Trigonal YGa5N6 from first principles

YGa5N6 was built from InGa5N6 (P3m1; itself made from GaN by substitution) by replacing In by Y.

How was it computed?
We optimised the atoms and lattice with plane-wave LDA in ABINIT, keeping the symmetry. We then ran the hybrid HSE06 (VASP) on the result. For comparison we relaxed it with the machine-learned potential PET-MAD-S 1.6.

Computing times, on virtual CPUs of a shared server
Method | k-points | One run
LDA (ABINIT) | 9×9×2 | 4.9 min on 16 CPUs
r2SCAN (GPAW) | 9×9×2 | not given
HSE06 (VASP) | 5×5×1 | not given
PET-MAD-S 1.6 | n/a | under 1 s on 1 CPU
One run is the wall time to compute the 12-atom cell from scratch, at fixed geometry with those k-points, plus any analysis of its bands, orbitals and charges, which differs between methods.

A machine-learned potential finds that this structure, once disturbed, distorts and gains at least 27 meV per atom.

What does the calculation predict?
Property | Method and value
Band gap (eV) | LDA gives 1.84, HSE06 gives 2.96
Formation energy (eV/atom) | LDA gives −0.884, PET-MAD-S 1.6 gives −0.740
Volume per atom (Å³) | LDA gives 11.98, PET-MAD-S 1.6 gives 12.41

In LDA the gap is nearly direct; the valence edge is mainly N p; the conduction edge is mainly N s and Ga s. The tight-binding model GFN1-xTB has no result, as it failed a test of convergence.

What is known of its stability?
At 0 K, PET-MAD-S 1.6 finds it unstable against strain.

Where are the atoms?
The crystal is trigonal (P3m1). Its primitive cell in fractional coordinates:
a, b, c = 3.228, 3.228, 15.939 Å; α, β, γ = 90°, 90°, 120°
N 0 0 0.2959
N 0.6667 0.3333 0.137
N 0 0 0.6142
N 0.6667 0.3333 0.4551
N 0 0 0.9767
N 0.6667 0.3333 0.7713
Ga 0 0 0.1741
Ga 0.6667 0.3333 0.3333
Ga 0 0 0.4925
Ga 0.6667 0.3333 0.6515
Ga 0.6667 0.3333 0.0153
Y 0 0 0.8331

Y has 4 N at 2.11 to 2.29 Å; Ga has 4 N at 1.91 to 1.96 Å.